Relaxed structures: InGaO3

Biaxial strain was applied to InGaO3 in the (0001) plane. Positive strain is tensile. The atoms and the rest of the lattice relaxed, so that the only stress is the imposed one.

InGaO3 (R-3), relaxed in r2SCAN (VASP):
{"group": "R-3", "cell": {"a": 5.238, "c": 14.141}, "sites": [["Ga", "6c", 0, 0, 0.3503], ["In", "6c", 0, 0, 0.1381], ["O", "18f", 0.0226, 0.3798, 0.9216]]}

InGaO3 (R-3), -0.5% biaxial strain in the (0001) plane, relaxed in r2SCAN (VASP):
{"group": "R-3", "cell": {"a": 5.212, "c": 14.204}, "sites": [["Ga", "6c", 0, 0, 0.3498], ["In", "6c", 0, 0, 0.1383], ["O", "18f", 0.0223, 0.3799, 0.9217]]}

InGaO3 (R-3), -0.5% biaxial strain in the (0001) plane, relaxed in PBEsol (VASP):
{"group": "R-3", "cell": {"a": 5.216, "c": 14.179}, "sites": [["Ga", "6c", 0, 0, 0.3504], ["In", "6c", 0, 0, 0.1381], ["O", "18f", 0.0229, 0.3806, 0.9215]]}

InGaO3 (R-3), +0.5% biaxial strain in the (0001) plane, relaxed in r2SCAN (VASP):
{"group": "R-3", "cell": {"a": 5.264, "c": 14.079}, "sites": [["Ga", "6c", 0, 0, 0.3508], ["In", "6c", 0, 0, 0.1378], ["O", "18f", 0.0228, 0.3797, 0.9216]]}

InGaO3 (R-3), +0.5% biaxial strain in the (0001) plane, relaxed in PBEsol (VASP):
{"group": "R-3", "cell": {"a": 5.268, "c": 14.054}, "sites": [["Ga", "6c", 0, 0, 0.3512], ["In", "6c", 0, 0, 0.1375], ["O", "18f", 0.0234, 0.643, 0.9215]]}

InGaO3 (R-3), +1% biaxial strain in the (0001) plane, relaxed in r2SCAN (VASP):
{"group": "R-3", "cell": {"a": 5.291, "c": 14.02}, "sites": [["Ga", "6c", 0, 0, 0.3512], ["In", "6c", 0, 0, 0.1375], ["O", "18f", 0.023, 0.6434, 0.9216]]}

InGaO3 (R-3), +1% biaxial strain in the (0001) plane, relaxed in PBEsol (VASP):
{"group": "R-3", "cell": {"a": 5.295, "c": 13.993}, "sites": [["Ga", "6c", 0, 0, 0.3516], ["In", "6c", 0, 0, 0.1373], ["O", "18f", 0.0233, 0.7136, 0.2548]]}

InGaO3 (R-3), +1% biaxial strain in the (0001) plane, other dimensions held, relaxed in r2SCAN (VASP):
{"group": "R-3", "cell": {"a": 5.291, "c": 14.142}, "sites": [["Ga", "6c", 0, 0, 0.3508], ["In", "6c", 0, 0, 0.138], ["O", "18f", 0.0229, 0.6435, 0.9217]]}

InGaO3 (R-3), +1% biaxial strain in the (0001) plane, other dimensions held, relaxed in PBEsol (VASP):
{"group": "R-3", "cell": {"a": 5.295, "c": 14.116}, "sites": [["Ga", "6c", 0, 0, 0.3512], ["In", "6c", 0, 0, 0.1377], ["O", "18f", 0.0233, 0.7134, 0.2549]]}
